Relaxed structures: ZrPo

A uniaxial stress strained ZrPo along [1-100]. Positive strain is tensile. The atoms and the rest of the lattice relaxed, so that the only stress is the imposed one.

ZrPo (P63/mmc), relaxed in r2SCAN (our DFT code):
{"group": "P6_3/mmc", "cell": {"a": 3.834, "c": 8.216}, "sites": [["Po", "2c", "1/3", "2/3", 0.25], ["Zr", "2a", 0, 0, 0]]}

ZrPo (P63/mmc), relaxed in PBEsol (VASP):
{"group": "P6_3/mmc", "cell": {"a": 3.761, "c": 8.202}, "sites": [["Po", "2c", "1/3", "2/3", 0.25], ["Zr", "2a", 0, 0, 0]]}

ZrPo (P63/mmc), relaxed in PBEsol+SOC (our DFT code):
{"group": "P6_3/mmc", "cell": {"a": 3.754, "c": 8.238}, "sites": [["Po", "2c", "1/3", "2/3", 0.25], ["Zr", "2a", 0, 0, 0]]}

ZrPo (P63/mmc), relaxed in r2SCAN+SOC (our DFT code):
{"group": "P6_3/mmc", "cell": {"a": 3.821, "c": 8.26}, "sites": [["Po", "2c", "1/3", "2/3", 0.25], ["Zr", "2a", 0, 0, 0]]}

ZrPo (P63/mmc), relaxed in MS1 (VASP):
{"group": "P6_3/mmc", "cell": {"a": 3.772, "c": 8.256}, "sites": [["Po", "2c", "1/3", "2/3", 0.25], ["Zr", "2a", 0, 0, 0]]}

ZrPo (P63/mmc), relaxed in HSE06 (our DFT code):
{"group": "P6_3/mmc", "cell": {"a": 3.806, "c": 8.164}, "sites": [["Po", "2c", "1/3", "2/3", 0.25], ["Zr", "2a", 0, 0, 0]]}

ZrPo (P63/mmc), relaxed in LDA (CP2K):
{"group": "P6_3/mmc", "cell": {"a": 3.789, "c": 8.042}, "sites": [["Po", "2c", "1/3", "2/3", 0.25], ["Zr", "2a", 0, 0, 0]]}

ZrPo (P63/mmc), +0.5% uniaxial strain along [1-100], relaxed in r2SCAN (our DFT code):
{"group": "Cmcm", "cell": {"a": 3.827, "b": 6.674, "c": 8.205}, "sites": [["Po", "4c", 0, 0.3325, 0.25], ["Zr", "4a", 0, 0, 0]]}

ZrPo (P63/mmc), +0.5% uniaxial strain along [1-100], relaxed in PBEsol (VASP):
{"group": "Cmcm", "cell": {"a": 3.756, "b": 6.547, "c": 8.189}, "sites": [["Po", "4c", 0, 0.3325, 0.25], ["Zr", "4a", 0, 0, 0]]}

ZrPo (P63/mmc), +0.5% uniaxial strain along [1-100], relaxed in PBEsol+SOC (our DFT code):
{"group": "Cmcm", "cell": {"a": 3.748, "b": 6.535, "c": 8.226}, "sites": [["Po", "4c", 0, 0.3325, 0.25], ["Zr", "4a", 0, 0, 0]]}

ZrPo (P63/mmc), +0.5% uniaxial strain along [1-100], relaxed in r2SCAN+SOC (our DFT code):
{"group": "Cmcm", "cell": {"a": 3.815, "b": 6.653, "c": 8.25}, "sites": [["Po", "4c", 0, 0.3325, 0.25], ["Zr", "4a", 0, 0, 0]]}

ZrPo (P63/mmc), +0.5% uniaxial strain along [1-100], relaxed in MS1 (VASP):
{"group": "Cmcm", "cell": {"a": 3.766, "b": 6.567, "c": 8.246}, "sites": [["Po", "4c", 0, 0.3325, 0.25], ["Zr", "4a", 0, 0, 0]]}

ZrPo (P63/mmc), +0.5% uniaxial strain along [1-100], relaxed in HSE06 (our DFT code):
{"group": "Cmcm", "cell": {"a": 3.797, "b": 6.625, "c": 8.155}, "sites": [["Po", "4c", 0, 0.3324, 0.25], ["Zr", "4a", 0, 0, 0]]}

ZrPo (P63/mmc), +0.5% uniaxial strain along [1-100], relaxed in LDA (CP2K):
{"group": "Cmcm", "cell": {"a": 3.784, "b": 6.597, "c": 8.03}, "sites": [["Po", "4c", 0, 0.3325, 0.25], ["Zr", "4a", 0, 0, 0]]}

ZrPo (P63/mmc), +1% uniaxial strain along [1-100], relaxed in r2SCAN (our DFT code):
{"group": "Cmcm", "cell": {"a": 3.821, "b": 6.707, "c": 8.193}, "sites": [["Po", "4c", 0, 0.3317, 0.25], ["Zr", "4a", 0, 0, 0]]}

ZrPo (P63/mmc), +1% uniaxial strain along [1-100], relaxed in PBEsol (VASP):
{"group": "Cmcm", "cell": {"a": 3.75, "b": 6.58, "c": 8.179}, "sites": [["Po", "4c", 0, 0.3317, 0.25], ["Zr", "4a", 0, 0, 0]]}

ZrPo (P63/mmc), +1% uniaxial strain along [1-100], relaxed in PBEsol+SOC (our DFT code):
{"group": "Cmcm", "cell": {"a": 3.743, "b": 6.567, "c": 8.214}, "sites": [["Po", "4c", 0, 0.3317, 0.25], ["Zr", "4a", 0, 0, 0]]}

ZrPo (P63/mmc), +1% uniaxial strain along [1-100], relaxed in r2SCAN+SOC (our DFT code):
{"group": "Cmcm", "cell": {"a": 3.809, "b": 6.686, "c": 8.238}, "sites": [["Po", "4c", 0, 0.3317, 0.25], ["Zr", "4a", 0, 0, 0]]}

ZrPo (P63/mmc), +1% uniaxial strain along [1-100], relaxed in MS1 (VASP):
{"group": "Cmcm", "cell": {"a": 3.761, "b": 6.599, "c": 8.234}, "sites": [["Po", "4c", 0, 0.3318, 0.25], ["Zr", "4a", 0, 0, 0]]}

ZrPo (P63/mmc), +1% uniaxial strain along [1-100], relaxed in HSE06 (our DFT code):
{"group": "Cmcm", "cell": {"a": 3.79, "b": 6.657, "c": 8.143}, "sites": [["Po", "4c", 0, 0.3316, 0.25], ["Zr", "4a", 0, 0, 0]]}

ZrPo (P63/mmc), +1% uniaxial strain along [1-100], relaxed in LDA (CP2K):
{"group": "Cmcm", "cell": {"a": 3.778, "b": 6.629, "c": 8.017}, "sites": [["Po", "4c", 0, 0.3317, 0.25], ["Zr", "4a", 0, 0, 0]]}

ZrPo (P63/mmc), +1.5% uniaxial strain along [1-100], relaxed in r2SCAN (our DFT code):
{"group": "Cmcm", "cell": {"a": 3.816, "b": 6.74, "c": 8.18}, "sites": [["Po", "4c", 0, 0.331, 0.25], ["Zr", "4a", 0, 0, 0]]}

ZrPo (P63/mmc), +1.5% uniaxial strain along [1-100], relaxed in PBEsol (VASP):
{"group": "Cmcm", "cell": {"a": 3.745, "b": 6.612, "c": 8.165}, "sites": [["Po", "4c", 0, 0.3309, 0.25], ["Zr", "4a", 0, 0, 0]]}

ZrPo (P63/mmc), +1.5% uniaxial strain along [1-100], relaxed in PBEsol+SOC (our DFT code):
{"group": "Cmcm", "cell": {"a": 3.738, "b": 6.6, "c": 8.201}, "sites": [["Po", "4c", 0, 0.3309, 0.25], ["Zr", "4a", 0, 0, 0]]}

ZrPo (P63/mmc), +1.5% uniaxial strain along [1-100], relaxed in r2SCAN+SOC (our DFT code):
{"group": "Cmcm", "cell": {"a": 3.803, "b": 6.719, "c": 8.226}, "sites": [["Po", "4c", 0, 0.331, 0.25], ["Zr", "4a", 0, 0, 0]]}

ZrPo (P63/mmc), +1.5% uniaxial strain along [1-100], relaxed in MS1 (VASP):
{"group": "Cmcm", "cell": {"a": 3.756, "b": 6.632, "c": 8.221}, "sites": [["Po", "4c", 0, 0.331, 0.25], ["Zr", "4a", 0, 0, 0]]}

ZrPo (P63/mmc), +1.5% uniaxial strain along [1-100], relaxed in HSE06 (our DFT code):
{"group": "Cmcm", "cell": {"a": 3.785, "b": 6.69, "c": 8.13}, "sites": [["Po", "4c", 0, 0.3309, 0.25], ["Zr", "4a", 0, 0, 0]]}

ZrPo (P63/mmc), +1.5% uniaxial strain along [1-100], relaxed in LDA (CP2K):
{"group": "Cmcm", "cell": {"a": 3.773, "b": 6.662, "c": 8.003}, "sites": [["Po", "4c", 0, 0.3309, 0.25], ["Zr", "4a", 0, 0, 0]]}

ZrPo (P63/mmc), +1.5% uniaxial strain along [1-100], other dimensions held, relaxed in r2SCAN (our DFT code):
{"group": "Cmcm", "cell": {"a": 3.834, "b": 6.74, "c": 8.216}, "sites": [["Po", "4c", 0, 0.3316, 0.25], ["Zr", "4a", 0, 0, 0]]}

ZrPo (P63/mmc), +1.5% uniaxial strain along [1-100], other dimensions held, relaxed in PBEsol (VASP):
{"group": "Cmcm", "cell": {"a": 3.761, "b": 6.612, "c": 8.202}, "sites": [["Po", "4c", 0, 0.3314, 0.25], ["Zr", "4a", 0, 0, 0]]}

ZrPo (P63/mmc), +1.5% uniaxial strain along [1-100], other dimensions held, relaxed in PBEsol+SOC (our DFT code):
{"group": "Cmcm", "cell": {"a": 3.754, "b": 6.6, "c": 8.238}, "sites": [["Po", "4c", 0, 0.3315, 0.25], ["Zr", "4a", 0, 0, 0]]}

ZrPo (P63/mmc), +1.5% uniaxial strain along [1-100], other dimensions held, relaxed in r2SCAN+SOC (our DFT code):
{"group": "Cmcm", "cell": {"a": 3.822, "b": 6.719, "c": 8.261}, "sites": [["Po", "4c", 0, 0.3316, 0.25], ["Zr", "4a", 0, 0, 0]]}

ZrPo (P63/mmc), +1.5% uniaxial strain along [1-100], other dimensions held, relaxed in MS1 (VASP):
{"group": "Cmcm", "cell": {"a": 3.772, "b": 6.632, "c": 8.257}, "sites": [["Po", "4c", 0, 0.3315, 0.25], ["Zr", "4a", 0, 0, 0]]}

ZrPo (P63/mmc), +1.5% uniaxial strain along [1-100], other dimensions held, relaxed in HSE06 (our DFT code):
{"group": "Cmcm", "cell": {"a": 3.806, "b": 6.69, "c": 8.164}, "sites": [["Po", "4c", 0, 0.3316, 0.25], ["Zr", "4a", 0, 0, 0]]}

ZrPo (P63/mmc), +1.5% uniaxial strain along [1-100], other dimensions held, relaxed in LDA (CP2K):
{"group": "Cmcm", "cell": {"a": 3.79, "b": 6.662, "c": 8.043}, "sites": [["Po", "4c", 0, 0.3314, 0.25], ["Zr", "4a", 0, 0, 0]]}
